Crystal record: Mo2RuAl (P4mm)

Mo2RuAl was built from Mo2RuCu (P4mm; itself made from TiCu by substitution) by replacing Cu by Al.

How was it computed?
We optimised the atoms and lattice with plane-wave r2SCAN in our DFT code, keeping the symmetry. For comparison we relaxed it with PBEsol (our DFT code).

Computing times, on virtual CPUs of a shared AMD EPYC server
Method | k-points | One run
r2SCAN (our DFT code) | 12×12×7 | 48 s on 1 CPU
PBEsol (our DFT code) | 12×12×7 | 26 s on 1 CPU
r2SCAN+D3(BJ)-ATM (our DFT code) | 12×12×7 | 73 s on 1 CPU
TM (VASP) | 12×12×7 | not given
HSE06 (our DFT code) | 10×10×6 | 95 s on 4 CPUs
One run is the wall time to compute the 4-atom cell from scratch, at fixed geometry with those k-points, plus any analysis of its bands, orbitals and charges, which differs between methods.

The plasma energy is the unscreened one, from the bands' slopes on the Fermi surface, which was sampled on a fine grid of its own, and not on the k-mesh. It is not the plasmon's energy, which is shifted by transitions between bands. Among metals that have been measured, Drude fits to optical data mostly come within 10% of such values for simple and noble metals. They are up to about 40% lower for transition metals and their compounds, and lower still for strongly correlated ones. The mean over directions is a root mean square. The product ρλ of resistivity and mean free path follows from the Fermi surface alone, which was sampled on a fine grid of its own, and not on the k-mesh. It assumes one mean free path λ for all electrons, and gives neither ρ nor λ by itself. The smaller it is, the less resistivity a thin film's or wire's surfaces add. As a guide to real films it is rough: among metals that have been measured, fits to resistivity against thickness match it for some, and are larger for most, at times tenfold. The mean over directions is a harmonic one.

What does the calculation predict?
Property | r2SCAN | PBEsol
Formation energy (eV/atom) | −0.165 | −0.130
Volume per atom (Å³) | 14.75 | 14.53
Drude plasma energy (mean over directions), in eV | 4.26 | 4.27
Resistivity times mean free path, ρλ (mean over directions), in 10⁻¹⁶ Ω m² | 11.2 | 10.8

It has no band gap in r2SCAN, and the states at the Fermi level are mainly Mo d and Ru d. It has none in HSE06 either.

What is known of its stability?
At 0 K, PBEsol finds it unstable, with imaginary vibration at the zone centre (down to 83i cm⁻¹).

Where are the atoms?
data_Mo2RuAl
_symmetry_space_group_name_H-M 'P4mm'
_symmetry_Int_Tables_number 99
_cell_length_a 3.12
_cell_length_b 3.12
_cell_length_c 6.061
_cell_angle_alpha 90
_cell_angle_beta 90
_cell_angle_gamma 90
loop_
_atom_site_label
_atom_site_fract_x
_atom_site_fract_y
_atom_site_fract_z
Al1 0.5 0.5 0.1159
Mo1 0 0 0.3819
Mo2 0.5 0.5 0.616
Ru1 0 0 0.8862